Cubic Eu4NiGa12 from first principles

The starting structure is that of Tb4PtGa12 (Im-3m), with Tb replaced by Eu, and Pt replaced by Ni.

Method
VASP relaxed the atoms and the lattice in PBE+U, with PBE PAW potentials (Ni_pv, Ga_d, Eu), a 520 eV cutoff, Gaussian smearing of 0.1 eV, U = 6 eV on Eu f and 4×4×4 k-points along the computed cell's own vectors. The spins are collinear and spin–orbit coupling is left out, so no moment has an orbital part. An atom's moment is the part within a sphere round it, so the atoms' moments needn't add up to the cell's. In a test, a search of spin orders like the one below ended with antiparallel spins for three in four known antiferromagnets, and with parallel ones for seven in eight ferromagnets.

Computing times, on virtual CPUs of a shared server
Method | k-points | Work | Runs | Total CPU time
PBE+U (VASP) | 4×4×4 | 1 cell of 17 atoms, relaxed | 7 | 26 h
A total includes any relaxation, mostly from another method's geometry, and further runs for band edges, spin states, other properties or references, whose cells and meshes can differ.

The PBE+U formation energy is against the pure elements, each relaxed by the same method, and has no fitted corrections. In a test on known compounds, such values lay typically 0.05 eV per atom from measured enthalpies, and over 0.18 in one case of ten. It doesn't show whether the crystal is stable against other compounds.

Structure
The crystal is cubic (Im-3m). Its 17-atom cell in fractional coordinates:
a, b, c = 7.673, 7.673, 7.673 Å; α, β, γ = 109.47°, 109.47°, 109.47°
Ni 0 0 0
Ga 0.2841 0 0.2841
Ga 0 0.7159 0.7159
Ga 0.25 0.75 0.5
Ga 0.75 0.5 0.25
Ga 0.5 0.25 0.75
Ga 0.75 0.25 0.5
Ga 0.7159 0.7159 0
Ga 0.7159 0 0.7159
Ga 0.25 0.5 0.75
Ga 0.5 0.75 0.25
Ga 0.2841 0.2841 0
Ga 0 0.2841 0.2841
Eu 0.5 0 0
Eu 0 0 0.5
Eu 0.5 0.5 0.5
Eu 0 0.5 0

Spin moments in μB, in the same order of atoms:
PBE+U: 0.00 0.00 0.00 0.00 0.00 0.00 0.00 0.00 0.00 0.00 0.00 0.00 0.00 6.69 6.69 −6.69 −6.69

Results
Property | Method and value
Net spin moment of the 17-atom cell | PBE+U gives 0.00 μB
Formation energy | PBE+U gives −0.374 eV/atom
Volume | PBE+U gives 20.46 Å³ per atom

In PBE+U the state given has antiparallel spins that cancel, and no gap or one of under 0.1 eV. Its spins started with sizes of 7 μB on Eu. The crystal was first relaxed from a start with the spin of Eu opposed to those of the 3d metals, and two other patterns of signs were then tried at that geometry. The lower lay 12 meV per atom of Eu below the first state, so it was relaxed in its turn and is the one given. The first had parallel spins, with a net moment of 28.37 μB for this cell. An order that wasn't tried may lie lower. The relaxation kept the symmetry of the atoms and their starting spins. Any distortions of under 0.02 Å were then averaged out.